Relaxed structures: InGa7Se8

Biaxial strain was applied to InGa7Se8 in the (0001) plane. Positive strain is tensile. The atoms and the rest of the lattice relaxed, so that the only stress is the imposed one.

InGa7Se8 (P3m1), -1.5% biaxial strain in the (0001) plane, relaxed in PBE+D3(BJ) (Quantum ESPRESSO):
{"group": "P3m1", "cell": {"a": 3.75, "c": 32.231}, "sites": [["Ga", "1a", 0, 0, 0.0438], ["Ga", "1a", 0, 0, 0.4617], ["Ga", "1a", 0, 0, 0.5376], ["Ga", "1c", "2/3", "1/3", 0.2147], ["Ga", "1c", "2/3", "1/3", 0.2906], ["Ga", "1c", "2/3", "1/3", 0.7086], ["Ga", "1c", "2/3", "1/3", 0.7844], ["In", "1a", 0, 0, 0.9626], ["Se", "1b", "1/3", "2/3", 0.1778], ["Se", "1b", "1/3", "2/3", 0.3274], ["Se", "1b", "1/3", "2/3", 0.6717], ["Se", "1b", "1/3", "2/3", 0.8213], ["Se", "1c", "2/3", "1/3", 0.0808], ["Se", "1c", "2/3", "1/3", 0.4249], ["Se", "1c", "2/3", "1/3", 0.5744], ["Se", "1c", "2/3", "1/3", 0.9177]]}

InGa7Se8 (P3m1), -3% biaxial strain in the (0001) plane, relaxed in PBE+D3(BJ) (Quantum ESPRESSO):
{"group": "P3m1", "cell": {"a": 3.693, "c": 32.515}, "sites": [["Ga", "1a", 0, 0, 0.0434], ["Ga", "1a", 0, 0, 0.4621], ["Ga", "1a", 0, 0, 0.5373], ["Ga", "1c", "2/3", "1/3", 0.2151], ["Ga", "1c", "2/3", "1/3", 0.2902], ["Ga", "1c", "2/3", "1/3", 0.7089], ["Ga", "1c", "2/3", "1/3", 0.7841], ["In", "1a", 0, 0, 0.963], ["Se", "1b", "1/3", "2/3", 0.1777], ["Se", "1b", "1/3", "2/3", 0.3275], ["Se", "1b", "1/3", "2/3", 0.6716], ["Se", "1b", "1/3", "2/3", 0.8214], ["Se", "1c", "2/3", "1/3", 0.0809], ["Se", "1c", "2/3", "1/3", 0.4248], ["Se", "1c", "2/3", "1/3", 0.5745], ["Se", "1c", "2/3", "1/3", 0.9175]]}

InGa7Se8 (P3m1), -4.5% biaxial strain in the (0001) plane, relaxed in PBE+D3(BJ) (Quantum ESPRESSO):
{"group": "P3m1", "cell": {"a": 3.636, "c": 32.796}, "sites": [["Ga", "1a", 0, 0, 0.0431], ["Ga", "1a", 0, 0, 0.4624], ["Ga", "1a", 0, 0, 0.5369], ["Ga", "1c", "2/3", "1/3", 0.2154], ["Ga", "1c", "2/3", "1/3", 0.2898], ["Ga", "1c", "2/3", "1/3", 0.7094], ["Ga", "1c", "2/3", "1/3", 0.7838], ["In", "1a", 0, 0, 0.9634], ["Se", "1b", "1/3", "2/3", 0.1775], ["Se", "1b", "1/3", "2/3", 0.3276], ["Se", "1b", "1/3", "2/3", 0.6715], ["Se", "1b", "1/3", "2/3", 0.8216], ["Se", "1c", "2/3", "1/3", 0.081], ["Se", "1c", "2/3", "1/3", 0.4246], ["Se", "1c", "2/3", "1/3", 0.5747], ["Se", "1c", "2/3", "1/3", 0.9174]]}

InGa7Se8 (P3m1), -4.5% biaxial strain in the (0001) plane, other dimensions held, relaxed in PBE+D3(BJ) (Quantum ESPRESSO):
{"group": "P3m1", "cell": {"a": 3.636, "c": 31.927}, "sites": [["Ga", "1a", 0, 0, 0.0441], ["Ga", "1a", 0, 0, 0.4616], ["Ga", "1a", 0, 0, 0.5376], ["Ga", "1c", "2/3", "1/3", 0.2148], ["Ga", "1c", "2/3", "1/3", 0.2908], ["Ga", "1c", "2/3", "1/3", 0.7084], ["Ga", "1c", "2/3", "1/3", 0.7844], ["In", "1a", 0, 0, 0.9627], ["Se", "1b", "1/3", "2/3", 0.1761], ["Se", "1b", "1/3", "2/3", 0.3294], ["Se", "1b", "1/3", "2/3", 0.6697], ["Se", "1b", "1/3", "2/3", 0.823], ["Se", "1c", "2/3", "1/3", 0.0828], ["Se", "1c", "2/3", "1/3", 0.423], ["Se", "1c", "2/3", "1/3", 0.5762], ["Se", "1c", "2/3", "1/3", 0.9156]]}
